Orthorhombic KCuS from first principles

The starting structure is Materials Project mp-28270.

We optimised the atoms and lattice with plane-wave HSE06, keeping the symmetry. For comparison we relaxed it with r2SCAN, the machine-learned potential PET-OMat-S and r2SCAN+D3(BJ)-ATM.

Computing times, on virtual CPUs of a shared AMD EPYC server
Method | k-points | One run
HSE06 | 2×5×4 | 2 min on 2 CPUs
r2SCAN | 2×5×4 | 76 s on 1 CPU
r2SCAN+D3(BJ)-ATM | 2×5×4 | 44 s on 1 CPU
HISS | 2×4×3 | 1.9 min on 2 CPUs
PET-OMat-S | n/a | under 1 s on 1 CPU
One run is the wall time to compute the 12-atom cell from scratch, at fixed geometry with those k-points, plus any analysis of its bands, orbitals and charges, which differs between methods. Semilocal runs correct the energies, forces and stresses of HISS for a coarse k-mesh, and a single run's time leaves them out.

The formation energy's elemental references include the S8 molecule.

Band gap (eV): HSE06 gives 3.08, r2SCAN gives 1.95, r2SCAN+D3(BJ)-ATM gives 1.93
Formation energy (eV/atom): HSE06 gives −0.891, r2SCAN gives −0.881, PET-OMat-S gives −0.768, r2SCAN+D3(BJ)-ATM gives −0.884
Volume per atom (Å³): HSE06 gives 30.31, r2SCAN gives 29.40, PET-OMat-S gives 29.92, r2SCAN+D3(BJ)-ATM gives 28.63
Bulk modulus (GPa): PET-OMat-S gives 17
Harmonic-mean electron mass (m_e): r2SCAN gives 0.516, r2SCAN+D3(BJ)-ATM gives 0.509
Shear modulus (GPa): PET-OMat-S gives 6
Debye temperature from elasticity (K): PET-OMat-S gives 161

In HSE06 the gap is nearly direct.

At 0 K, PBEsol in a DFT program finds no imaginary vibration at the zone centre.

The crystal is orthorhombic (Pnma). Its primitive cell in POSCAR format:
KCuS
1.0
10.7517 0 0
0 5.3732 0
0 0 6.2965
S K Cu
4 4 4
Direct
0.4108 0.25 0.7207
0.5892 0.75 0.2793
0.0892 0.75 0.2207
0.9108 0.25 0.7793
0.1519 0.25 0.4779
0.8481 0.75 0.5221
0.3481 0.75 0.9779
0.6519 0.25 0.0221
0 0 0
0.5 0 0.5
0.5 0.5 0.5
0 0.5 0

K has 4 S at 3.18 to 3.21 Å.